Relaxed structures: MgZnO2

A uniaxial stress strained MgZnO2 along [0001]. Positive strain is tensile. Indices refer to the conventional cell of the ordered crystal (R-3m). On the cubic axes of the simpler crystal in which Mg and Zn aren't told apart, [0001] is of the type <111>. The atoms and the rest of the lattice relaxed, so that the only stress is the imposed one.

MgZnO2 (R-3m), -1% uniaxial strain along [0001], relaxed in PBEsol (VASP):
{"group": "R-3m", "cell": {"a": 3.014, "c": 14.473}, "sites": [["Mg", "3a", 0, 0, 0], ["O", "6c", 0, 0, 0.2523], ["Zn", "3b", 0, 0, 0.5]]}

MgZnO2 (R-3m), -2% uniaxial strain along [0001], relaxed in PBEsol (VASP):
{"group": "R-3m", "cell": {"a": 3.022, "c": 14.327}, "sites": [["Mg", "3a", 0, 0, 0], ["O", "6c", 0, 0, 0.2523], ["Zn", "3b", 0, 0, 0.5]]}

MgZnO2 (R-3m), -3% uniaxial strain along [0001], relaxed in PBEsol (VASP):
{"group": "R-3m", "cell": {"a": 3.03, "c": 14.181}, "sites": [["Mg", "3a", 0, 0, 0], ["O", "6c", 0, 0, 0.2523], ["Zn", "3b", 0, 0, 0.5]]}

MgZnO2 (R-3m), -3% uniaxial strain along [0001], other dimensions held, relaxed in PBEsol (VASP):
{"group": "R-3m", "cell": {"a": 3.007, "c": 14.181}, "sites": [["Mg", "3a", 0, 0, 0], ["O", "6c", 0, 0, 0.2524], ["Zn", "3b", 0, 0, 0.5]]}
